Relaxed structures: Y2ScInN4

In Y2ScInN4, every In atom was replaced by Al or Ga. Each began in the structure of Y2ScInN4, and the atoms and the lattice relaxed within its symmetry.

Y2ScInN4 (Cmmm), relaxed in PBEsol (VASP):
{"group": "Cmmm", "cell": {"a": 6.648, "b": 9.471, "c": 3.35}, "sites": [["In", "2b", 0, 0.5, 0], ["N", "4h", 0.2424, 0, 0.5], ["N", "4i", 0, 0.2378, 0], ["Sc", "2a", 0, 0, 0], ["Y", "4f", 0.25, 0.25, 0.5]]}

Y2ScInN4 (Cmmm), relaxed in LDA (GPAW):
{"group": "Cmmm", "cell": {"a": 6.576, "b": 9.376, "c": 3.317}, "sites": [["In", "2b", 0, 0.5, 0], ["N", "4h", 0.2426, 0, 0.5], ["N", "4i", 0, 0.2374, 0], ["Sc", "2a", 0, 0, 0], ["Y", "4f", 0.25, 0.25, 0.5]]}

Y2ScAlN4 (Cmmm), unstable to distortion according to a learned potential, relaxed in r2SCAN (VASP):
{"group": "Cmmm", "cell": {"a": 6.547, "b": 9.489, "c": 3.258}, "sites": [["Al", "2b", 0, 0.5, 0], ["N", "4h", 0.2226, 0.5, 0.5], ["N", "4i", 0, 0.2327, 0], ["Sc", "2a", 0, 0, 0], ["Y", "4f", 0.25, 0.25, 0.5]]}

Y2ScAlN4 (Cmmm), unstable to distortion according to a learned potential, relaxed in HSE06 (VASP):
{"group": "Cmmm", "cell": {"a": 6.522, "b": 9.444, "c": 3.249}, "sites": [["Al", "2b", 0, 0.5, 0], ["N", "4h", 0.2236, 0.5, 0.5], ["N", "4i", 0, 0.2331, 0], ["Sc", "2a", 0, 0, 0], ["Y", "4f", 0.25, 0.25, 0.5]]}

Y2ScGaN4 (Cmmm), unstable to distortion according to a learned potential, relaxed in LDA (GPAW):
{"group": "Cmmm", "cell": {"a": 6.433, "b": 9.427, "c": 3.239}, "sites": [["Ga", "2b", 0, 0.5, 0], ["N", "4h", 0.2325, 0.5, 0.5], ["N", "4i", 0, 0.2281, 0], ["Sc", "2a", 0, 0, 0], ["Y", "4f", 0.25, 0.25, 0.5]]}

Y2ScGaN4 (Cmmm), held on the lattice of Y2ScInN4, relaxed in PBEsol (VASP):
{"group": "Cmmm", "cell": {"a": 6.648, "b": 9.471, "c": 3.35}, "sites": [["Ga", "2b", 0, 0.5, 0], ["N", "4h", 0.2338, 0.5, 0.5], ["N", "4i", 0, 0.2309, 0], ["Sc", "2a", 0, 0, 0], ["Y", "4f", 0.25, 0.25, 0.5]]}

Y2ScGaN4 (Cmmm), held on the lattice of Y2ScInN4, relaxed in r2SCAN (VASP):
{"group": "Cmmm", "cell": {"a": 6.701, "b": 9.528, "c": 3.373}, "sites": [["Ga", "2b", 0, 0.5, 0], ["N", "4h", 0.2322, 0.5, 0.5], ["N", "4i", 0, 0.2309, 0], ["Sc", "2a", 0, 0, 0], ["Y", "4f", 0.25, 0.25, 0.5]]}

Y2ScGaN4 (Cmmm), held on the lattice of Y2ScInN4, relaxed in HSE06 (VASP):
{"group": "Cmmm", "cell": {"a": 6.675, "b": 9.487, "c": 3.359}, "sites": [["Ga", "2b", 0, 0.5, 0], ["N", "4h", 0.2313, 0.5, 0.5], ["N", "4i", 0, 0.2311, 0], ["Sc", "2a", 0, 0, 0], ["Y", "4f", 0.25, 0.25, 0.5]]}
